Relaxed structures: ReMoO6

A uniaxial stress strained ReMoO6 along [010]. Positive strain is tensile. The atoms and the rest of the lattice relaxed, so that the only stress is the imposed one.

ReMoO6 (Pmm2), -1.5% uniaxial strain along [010], relaxed in PBEsol (VASP):
{"group": "Pmm2", "cell": {"a": 3.77, "b": 7.433, "c": 3.816}, "sites": [["Mo", "1a", 0, 0, 0.0525], ["O", "1a", 0, 0, 0.5135], ["O", "1b", 0, 0.5, 0.4824], ["O", "1c", 0.5, 0, 0.0056], ["O", "1d", 0.5, 0.5, 0.9733], ["O", "2g", 0, 0.2522, 0.0023], ["Re", "1b", 0, 0.5, 0.9682]]}

ReMoO6 (Pmm2), -3% uniaxial strain along [010], relaxed in PBEsol (VASP):
{"group": "Pmm2", "cell": {"a": 3.773, "b": 7.32, "c": 3.84}, "sites": [["Mo", "1a", 0, 0, 0.0728], ["O", "1a", 0, 0, 0.5276], ["O", "1b", 0, 0.5, 0.4698], ["O", "1c", 0.5, 0, 0.0247], ["O", "1d", 0.5, 0.5, 0.9544], ["O", "2g", 0, 0.2518, 0.0019], ["Re", "1b", 0, 0.5, 0.9468]]}

ReMoO6 (Pmm2), -4.5% uniaxial strain along [010], relaxed in PBEsol (VASP):
{"group": "Pmm2", "cell": {"a": 3.775, "b": 7.207, "c": 3.884}, "sites": [["Mo", "1a", 0, 0, 0.0965], ["O", "1a", 0, 0, 0.5426], ["O", "1b", 0, 0.5, 0.4564], ["O", "1c", 0.5, 0, 0.0471], ["O", "1d", 0.5, 0.5, 0.9317], ["O", "2g", 0, 0.2517, 0.0022], ["Re", "1b", 0, 0.5, 0.9213]]}

ReMoO6 (Pmm2), -4.5% uniaxial strain along [010], other dimensions held, relaxed in PBEsol (VASP):
{"group": "Pmm2", "cell": {"a": 3.767, "b": 7.207, "c": 3.802}, "sites": [["Mo", "1a", 0, 0, 0.0868], ["O", "1a", 0, 0, 0.5441], ["O", "1b", 0, 0.5, 0.4553], ["O", "1c", 0.5, 0, 0.0429], ["O", "1d", 0.5, 0.5, 0.938], ["O", "2g", 0, 0.2513, 0.0004], ["Re", "1b", 0, 0.5, 0.9321]]}
